Computed properties of K2TaNbSe6 (Pmm2)

K2TaNbSe6 was modelled from K2TaNbO6 (Pmm2; itself made from KNbO3 by substitution) by replacing O by Se.

How was it computed?
The geometry is from PBE (VASP, 520 eV cutoff) under symmetry constraints. Values from the machine-learned potential MACE-MPA-0 follow a separate relaxation.

Computing times, on virtual CPUs of a shared server
Method | k-points | One run
PBE (VASP) | 6×3×6 | 4 min on 2 CPUs
MACE-MPA-0 | n/a | under 1 s on 1 CPU
One run is the wall time to compute the 10-atom cell from scratch, at fixed geometry with those k-points, plus any analysis of its bands, orbitals and charges, which differs between methods.

A machine-learned potential finds that this structure, once disturbed, distorts and gains at least 65 meV per atom. The density of states is a broadened average over interpolated bands, and can be 20% or more from the value at the Fermi level itself. The orbitals' densities at the program's own Fermi level add up to more than the PBE density of states. Two such values in three are over 10% too low, and some by half.

Where are the atoms?
The crystal is orthorhombic (Pmm2). Its primitive cell in extended XYZ format, in Å:
10
Lattice="4.9691 0 0 0 9.8705 0 0 0 5.9724" pbc="T T T"
Se 2.485 0 5.788
Se 0 2.477 5.69
Se 0 0 2.748
Se 2.485 4.935 5.76
Se 0 7.394 5.69
Se 0 4.935 2.742
K 2.485 2.471 2.914
K 2.485 7.399 2.914
Nb 0 0 0.409
Ta 0 4.935 0.4

What does the calculation predict?
Property | PBE | MACE-MPA-0
Formation energy (eV/atom) | −0.797 | −0.826
Volume per atom (Å³) | 29.29 | 29.15
Density of states at E_F (states/eV per atom) | 0.23 | n/a

It has no band gap in PBE, and the states at the Fermi level are mainly Se p and Nb d.

What is known of its stability?
At 0 K, MACE-MPA-0 finds almost no stiffness against one strain.